Computed properties of Cu2SiS4 (I-42m)

This crystal was built from Cu2SiSe4 (I-42m) by replacing Se by S.

How was it computed?
We optimised the atoms and lattice with plane-wave r2SCAN in VASP, keeping the symmetry. We then ran the hybrid HSE06 (VASP) on the result. For comparison we relaxed it with PBEsol (GPAW) and the machine-learned potential MACE-MPA-0.

Computing times, on virtual CPUs of a shared Intel Xeon server
Method | k-points | One run
r2SCAN (VASP) | 9×9×9 | not given
r2SCAN (GPAW) | 9×9×9 | 3.9 min on 8 CPUs
PBEsol (GPAW) | 9×9×9 | 5.1 min on 2 CPUs
HSE06 (VASP) | 8×8×8 | not given
MACE-MPA-0 | n/a | under 1 s on 1 CPU
PBEsol+DMFT (w2dynamics) | 8×8×8 | not given
One run is the wall time to compute the 7-atom cell from scratch, at fixed geometry with those k-points, plus any analysis of its bands, orbitals and charges, which differs between methods. HSE06 (VASP) takes its exact exchange from every second k-point along each axis. DMFT's k-points and times are for primitive cells, which can have fewer atoms, and one run covers its bands and all the iterations of its loop.

The formation energy's elemental references include the S8 molecule. HSE06 tends to make a metal's bands too wide and its moments too large, so a GGA is often nearer to measurement. The density of states is a broadened average over interpolated bands, and can be 20% or more from the value at the Fermi level itself.

Where are the atoms?
The crystal is tetragonal (I-42m). Its primitive cell in POSCAR format:
Cu2SiS4
1.0
1.9268 -5.8646 0
6.1727 0.0654 0
-4.0498 2.8996 3.6467
Si Cu S
1 2 4
Direct
0 0 0
0.25 0.75 0.5
0.75 0.25 0.5
0.1276 0.6382 0
0.3618 0.3618 0.4894
0.6382 0.1276 0
0.8724 0.8724 0.5106

What does the calculation predict?
Formation energy (eV/atom): r2SCAN gives −0.435, PBEsol gives −0.369, MACE-MPA-0 gives −0.340
Volume per atom (Å³): r2SCAN gives 18.92, PBEsol gives 18.27, MACE-MPA-0 gives 19.69
Bulk modulus (GPa): MACE-MPA-0 gives 40
Density of states at E_F (states/eV per atom): r2SCAN gives 0.85, HSE06 gives 0.61, PBEsol gives 0.76

It has no band gap in r2SCAN, and the states at the Fermi level are mainly S p and Cu d. It has none in HSE06 either. Dynamical mean-field theory (PBEsol+DMFT in w2dynamics; U = 9.4 eV and J = 0.98 eV on Cu d; a static U of 3 eV on S p) describes the paramagnet at 600 K. Such results depend on U and J, and some true Mott insulators stay metals. The paramagnet is a Fermi liquid. It has a mass enhancement of 1.0 and no large unscreened d moment.

What is known of its stability?
At 0 K, MACE-MPA-0 finds no imaginary vibration in a supercell of 56 atoms.